Tetragonal Ta2Nb5 from first principles

The starting structure is a calculated one from the Alexandria database (agm005531827).

Method
Our DFT code relaxed the cell in r2SCAN, with our DFT code's soft PAW datasets, plane waves to 500 eV, Gaussian smearing of 0.1 eV. That geometry also served for the hybrid HSE06 (our DFT code). A copy was also relaxed with PBEsol (our DFT code) and the machine-learned potential MACE-MPA-0.

Computing times, on virtual CPUs of a shared AMD EPYC server
Method | k-points | One run
r2SCAN (our DFT code) | 11×11×11 | 74 s on 1 CPU
r2SCAN (VASP) | 11×11×11 | not given
PBEsol (our DFT code) | 11×11×11 | 47 s on 1 CPU
r2SCAN+D3(BJ)+SOC (our DFT code) | 11×11×11 | 84 s on 4 CPUs
HSE06 (our DFT code) | 10×10×10 | 48 s on 16 CPUs
MACE-MPA-0 | n/a | under 1 s on 1 CPU
PBEsol+DMFT (w2dynamics) | 10×10×10 | not given
One run is the wall time to compute the 7-atom cell from scratch, at fixed geometry with those k-points, plus any analysis of its bands, orbitals and charges, which differs between methods. DMFT's k-points and times are for primitive cells, which can have fewer atoms, and one run covers its bands and all the iterations of its loop.

HSE06 tends to make a metal's bands too wide and its moments too large, so a GGA is often nearer to measurement. The density of states is a broadened average over interpolated bands, and can be 20% or more from the value at the Fermi level itself.

Structure
Tetragonal, I4/mmm (No. 139), with a = 3.303 Å, c = 23.134 Å
Nb 2a (0, 0, 0), 4e (0, 0, 0.1426), 4e (0, 0, 0.4284)
Ta 4e (0, 0, 0.2861)

Stability
At 0 K, PBEsol finds no imaginary vibration at the zone centre, though MACE-MPA-0 finds almost no stiffness against one strain.

Properties
Property | Method and value
Formation energy (eV/atom) | r2SCAN gives −0.001, PBEsol gives −0.003, MACE-MPA-0 gives −0.002
Volume per atom (Å³) | r2SCAN gives 18.03, PBEsol gives 17.56, MACE-MPA-0 gives 18.31
Bulk modulus (GPa) | PBEsol gives 189
Density of states at E_F (states/eV per atom) | r2SCAN gives 1.45, HSE06 gives 1.20, PBEsol gives 1.48
Shear modulus (GPa) | PBEsol gives 37
Debye temperature from elasticity (K) | PBEsol gives 237
Highest phonon at Γ (cm⁻¹) | PBEsol gives 217, MACE-MPA-0 gives 207

It has no band gap in r2SCAN, and the states at the Fermi level are mainly Nb d and Ta d. It has none in HSE06 either. Dynamical mean-field theory (PBEsol+DMFT in w2dynamics; U = 3 eV and J = 0.48 eV on Nb d) describes the paramagnet at 600 K. Such results depend on U and J. The paramagnet is a Fermi liquid. It has a mass enhancement of 1.1 and no large unscreened d moment.